HfMoN2 (P-3m1)

The starting structure is that of MoN (P6_3/mmc), with half of the Mo replaced by Hf in one ordered arrangement.

Method
The geometry is from PBE (GPAW, 850 eV cutoff) under symmetry constraints. Values from the machine-learned potential PET-OMat-S follow a separate relaxation.

Computing times, on virtual CPUs of a shared server
Method | k-points | One run
PBE (GPAW) | 15×15×7 | 2.4 min on 2 CPUs
r2SCAN (VASP) | 15×15×7 | not given
PET-OMat-S | n/a | under 1 s on 1 CPU
One run is the wall time to compute the 4-atom cell from scratch, at fixed geometry with those k-points, plus any analysis of its bands, orbitals and charges, which differs between methods.

A machine-learned potential finds that this structure, once disturbed, distorts and gains at least 16 meV per atom. The Fermi velocity is from interpolated bands, which at times puts it 10 to 20% too low. The density of states is a broadened average over interpolated bands, and can be 20% or more from the value at the Fermi level itself.

Structure
The crystal is trigonal (P-3m1). Its primitive cell in extended XYZ format, in Å:
4
Lattice="2.9618 0 0 -1.4809 2.565 0 0 0 5.8058" pbc="T T T"
N 1.481 0.855 1.496
N 0 1.71 4.31
Mo 0 0 2.903
Hf 0 0 0

Stability
At 0 K, PET-OMat-S finds it unstable, with imaginary vibration in a supercell of 16 atoms (down to 178i cm⁻¹).

Properties
Property | PBE | PET-OMat-S
Formation energy (eV/atom) | −0.804 | −0.894
Volume per atom (Å³) | 11.03 | 11.04
Bulk modulus (GPa) | n/a | 274
Density of states at E_F (states/eV per atom) | 0.24 | n/a
Mean Fermi velocity (10⁵ m/s) | 3.9 | n/a

It has no band gap in PBE, and the states at the Fermi level are mainly Mo d and Hf d.